Magnetic moments of Mg2Gd3Ni6 (Im-3m)

The starting structure is that of Tb3Ni6Al2 (Im-3m), with Tb replaced by Gd, and Al replaced by Mg.

Method
VASP relaxed the atoms and the lattice in PBE+U, with PBE PAW potentials (Mg, Ni_pv, Gd), a 520 eV cutoff, Gaussian smearing of 0.1 eV, U = 6 eV on Gd f and 4×4×4 k-points along the computed cell's own vectors. The spins are collinear and spin–orbit coupling is left out, so no moment has an orbital part. An atom's moment is the part within a sphere round it, so the atoms' moments needn't add up to the cell's. In a test, a search of spin orders like the one below ended with antiparallel spins for three in four known antiferromagnets, and with parallel ones for seven in eight ferromagnets.

Computing times, on virtual CPUs of a shared Intel Xeon server
Method | k-points | Work | Runs | Total CPU time
PBE+U (VASP) | 4×4×4 | 1 cell of 22 atoms, relaxed | 4 | 21 h
A total includes any relaxation, mostly from another method's geometry, and further runs for band edges, spin states, other properties or references, whose cells and meshes can differ.

The PBE+U formation energy is against the pure elements, each relaxed by the same method, and has no fitted corrections. In a test on known compounds, such values lay typically 0.05 eV per atom from measured enthalpies, and over 0.18 in one case of ten. It doesn't show whether the crystal is stable against other compounds.

Results
Net spin moment of the 22-atom cell: PBE+U gives 44.00 μB
Formation energy: PBE+U gives −0.304 eV/atom
Volume: PBE+U gives 17.19 Å³ per atom

In PBE+U the state given has parallel spins, and no gap or one of under 0.1 eV. Its spins started with sizes of 1.5 μB on Ni and 7 μB on Gd. The crystal was first relaxed from a start with the spin of Gd opposed to those of the 3d metals, and two other patterns of signs were then tried at that geometry. The first state is the one given. The nearest other had antiparallel spins that cancel, and lay 10 meV per atom of Gd above it. An order that wasn't tried may lie lower. The relaxation kept the symmetry of the atoms and their starting spins. Any distortions of under 0.02 Å were then averaged out.

Structure
The crystal is cubic (Im-3m). Its 22-atom cell in POSCAR format:
Mg2Gd3Ni6
1.0
-4.5553 4.5553 4.5553
4.5553 -4.5553 4.5553
4.5553 4.5553 -4.5553
Mg Ni Gd
4 12 6
Direct
0 0 0.5
0 0.5 0
0.5 0 0
0.5 0.5 0.5
0.342 0.342 0.6841
0.658 0 0.342
0 0.658 0.342
0.658 0.342 0
0.342 0.6841 0.342
0 0.342 0.658
0.342 0.658 0
0.342 0 0.658
0.6841 0.342 0.342
0.658 0.658 0.3159
0.658 0.3159 0.658
0.3159 0.658 0.658
0.7038 0.7038 0
0.2962 0 0.2962
0 0.2962 0.2962
0.2962 0.2962 0
0.7038 0 0.7038
0 0.7038 0.7038

Spin moments in μB, in the same order of atoms:
PBE+U: 0.01 0.01 0.01 0.01 −0.06 −0.06 −0.06 −0.06 −0.06 −0.06 −0.06 −0.06 −0.06 −0.06 −0.06 −0.06 6.97 6.97 6.97 6.97 6.97 6.97